Relaxed structures: Fe5Pt2Ni

One point defect at a time was put into Fe5Pt2Ni: Fe vacancy (site 3 of 3); Ni vacancy. The perfect cell has 32 atoms. Its lattice was held, and the atoms relaxed.

Fe5Pt2Ni (Pbam), spin-polarized, relaxed in r2SCAN:
{"group": "Pbam", "cell": {"a": 5.243, "b": 10.591, "c": 3.703}, "sites": [["Fe", "2a", 0, 0, 0], ["Fe", "4g", 0.0183, 0.2575, 0], ["Fe", "4h", 0.2443, 0.8814, 0.5], ["Ni", "2c", 0, 0.5, 0], ["Pt", "4h", 0.2427, 0.6268, 0.5]]}

Fe5Pt2Ni (Pbam), spin-polarized, relaxed in PBEsol:
{"group": "Pbam", "cell": {"a": 5.171, "b": 10.394, "c": 3.652}, "sites": [["Fe", "2a", 0, 0, 0], ["Fe", "4g", 0.0151, 0.2556, 0], ["Fe", "4h", 0.2456, 0.8774, 0.5], ["Ni", "2c", 0, 0.5, 0], ["Pt", "4h", 0.2425, 0.6251, 0.5]]}

A neutral Fe vacancy (site 3 of 3) in Fe5Pt2Ni (Pbam), 32-atom cell, spin-polarized, relaxed in r2SCAN:
31
Lattice="-5.2431 0 -3.7026 5.2431 0 -3.7026 0 -10.5913 0" pbc="T T T"
Fe -1.251 -9.354 -5.554
Pt 1.399 -9.276 -5.554
Pt -1.32 -6.638 -5.554
Fe 1.263 -6.56 -5.554
Fe -1.382 -4.031 -5.554
Pt 1.237 -3.952 -5.554
Pt -1.315 -1.381 -5.554
Fe 2.481 -2.475 -3.817
Fe 0.186 -0.128 -3.803
Ni -2.481 -10.519 -3.709
Ni 2.762 -10.519 -3.696
Fe -2.617 -7.969 -3.732
Fe 2.627 -7.969 -3.673
Fe -5.219 -7.926 -3.703
Fe 0.024 -7.926 -3.702
Fe -2.644 -5.257 -3.702
Ni -0.03 -5.305 -3.685
Fe 2.599 -5.257 -3.703
Ni 5.213 -5.305 -3.72
Fe -0.11 -2.738 -3.715
Fe 5.133 -2.738 -3.691
Fe -2.762 -2.475 -3.588
Fe -5.058 -0.128 -3.602
Fe -1.255 -9.33 -1.851
Pt 1.346 -9.287 -1.851
Pt -1.337 -6.65 -1.851
Fe 1.257 -6.542 -1.851
Fe -1.369 -4.035 -1.851
Pt 1.267 -3.921 -1.851
Pt -1.277 -1.291 -1.851
Fe 1.344 -1.283 -1.851

A neutral Fe vacancy (site 3 of 3) in Fe5Pt2Ni (Pbam), 32-atom cell, spin-polarized, relaxed in PBEsol:
31
Lattice="-5.1715 0 -3.6522 5.1715 0 -3.6522 0 -10.394 0" pbc="T T T"
Pt 1.342 -9.154 -5.478
Fe -1.269 -9.142 -5.478
Pt -1.261 -6.5 -5.478
Fe 1.309 -6.485 -5.478
Fe -1.323 -3.936 -5.478
Pt 1.235 -3.881 -5.478
Pt -1.31 -1.334 -5.478
Ni -2.537 -10.366 -3.668
Fe -5.112 -7.766 -3.65
Fe -2.521 -7.845 -3.654
Fe 0.059 -7.766 -3.654
Fe 2.65 -7.845 -3.651
Fe 2.593 -5.173 -3.656
Fe -0.11 -2.659 -3.657
Fe 2.454 -2.482 -3.724
Fe 0.07 -0.051 -3.695
Ni 2.635 -10.366 -3.637
Fe -2.579 -5.173 -3.648
Ni 0.002 -5.202 -3.64
Fe 5.061 -2.659 -3.648
Fe -2.718 -2.482 -3.58
Fe -5.101 -0.051 -3.61
Fe -1.274 -9.114 -1.826
Pt 1.326 -9.097 -1.826
Pt -1.26 -6.498 -1.826
Fe 1.31 -6.467 -1.826
Fe -1.333 -3.926 -1.826
Pt 1.26 -3.872 -1.826
Pt -1.333 -1.269 -1.826
Fe 1.287 -1.268 -1.826
Ni 0.002 -5.202 -0.012

A neutral Ni vacancy in Fe5Pt2Ni (Pbam), 32-atom cell, spin-polarized, relaxed in r2SCAN:
{"group": "C2/m", "cell": {"a": 10.486, "b": 7.405, "c": 10.591, "beta": 90.0}, "sites": [["Fe", "2a", 0, 0, 0], ["Fe", "2b", 0, 0.5, 0], ["Fe", "4i", 0.002, 0, 0.257], ["Fe", "4i", 0.012, 0.5, 0.2594], ["Fe", "4i", 0.2408, 0.5, 0.7533], ["Fe", "4i", 0.2452, 0, 0.7562], ["Fe", "4i", 0.2464, 0.5, 0.4939], ["Fe", "8j", 0.123, 0.2537, 0.8814], ["Fe", "8j", 0.1244, 0.2405, 0.3831], ["Ni", "2d", 0, 0.5, 0.5], ["Ni", "4i", 0.25, 0, 0.9978], ["Pt", "8j", 0.1223, 0.2486, 0.6255], ["Pt", "8j", 0.1281, 0.2472, 0.1279]]}

A neutral Ni vacancy in Fe5Pt2Ni (Pbam), 32-atom cell, spin-polarized, relaxed in PBEsol:
{"group": "C2/m", "cell": {"a": 10.343, "b": 7.304, "c": 10.394, "beta": 90.0}, "sites": [["Fe", "2a", 0, 0, 0], ["Fe", "2b", 0, 0.5, 0], ["Fe", "4i", 0.0091, 0.5, 0.2558], ["Fe", "4i", 0.0113, 0, 0.2577], ["Fe", "4i", 0.2383, 0, 0.7562], ["Fe", "4i", 0.2391, 0.5, 0.7508], ["Fe", "4i", 0.2499, 0.5, 0.5001], ["Fe", "8j", 0.1212, 0.2496, 0.8772], ["Fe", "8j", 0.1311, 0.2539, 0.3777], ["Ni", "2d", 0, 0.5, 0.5], ["Ni", "4i", 0.2492, 0.5, 0.9989], ["Pt", "8j", 0.1154, 0.2442, 0.6218], ["Pt", "8j", 0.1307, 0.2496, 0.1258]]}
